Computed properties of Mg2Si2P2SbAs (P1)

This crystal was built from MgSiPAs (Cc) by replacing 50% of the As by Sb in an ordered pattern.

Method
The geometry is from r2SCAN (our DFT code, 500 eV cutoff). Single-point runs followed with the hybrid HSE06 (VASP). Values from PBEsol (our DFT code) follow a separate relaxation.

Computing times, on virtual CPUs of a shared AMD EPYC server
Method | k-points | One run
r2SCAN (our DFT code) | 5×5×5 | 95 s on 1 CPU
PBEsol (our DFT code) | 5×5×5 | 57 s on 1 CPU
r2SCAN+D4 (our DFT code) | 5×5×5 | 54 s on 1 CPU
rMS-RPBEl (VASP) | 5×5×5 | not given
HSE06 (VASP) | 3×3×3 | not given
DD-r2SCANH (VASP) | 3×3×3 | not given
One run is the wall time to compute the 8-atom cell from scratch, at fixed geometry with those k-points, plus any analysis of its bands, orbitals and charges, which differs between methods. One run of DD-r2SCANH (VASP) leaves out the run for its permittivity.

Spin-orbit coupling is left out of the properties listed below, though the crystal holds Sb. The formation energy's elemental references include orthorhombic P.

Structure
Triclinic, P1 (No. 1), with a = 5.907 Å, b = 5.982 Å, c = 6.689 Å, α = 114.9°, β = 115.7°, γ = 90.0°
Mg (0.875, 0.136, 0.981), (0.156, 0.863, 0.518)
Si (0.599, 0.382, 0.508), (0.353, 0.592, 0.993)
P (0.485, 0.286, 3/4), (0.277, 0.490, 0.250)
Sb (0.712, 0.991, 0.250)
As (0.986, 0.701, 0.750)

Properties
Property | Method and value
Band gap (eV) | r2SCAN gives 1.27, HSE06 gives 1.58, PBEsol gives 0.82
Formation energy (eV/atom) | r2SCAN gives −0.374, PBEsol gives −0.268
Volume per atom (Å³) | r2SCAN gives 23.52, PBEsol gives 23.32
Bulk modulus (GPa) | PBEsol gives 63
Harmonic-mean electron mass (m_e) | r2SCAN gives 0.311, PBEsol gives 0.287
Harmonic-mean hole mass (m_e) | r2SCAN gives 0.30, PBEsol gives 0.26

In r2SCAN the gap is direct; the valence edge is mainly P p, Sb p and As p.

Stability
At 0 K, r2SCAN finds no imaginary vibration at the zone centre. Its r2SCAN energy of mixing from MgSiPAs and MgSiPSb in the Cc structure is +10 meV/atom.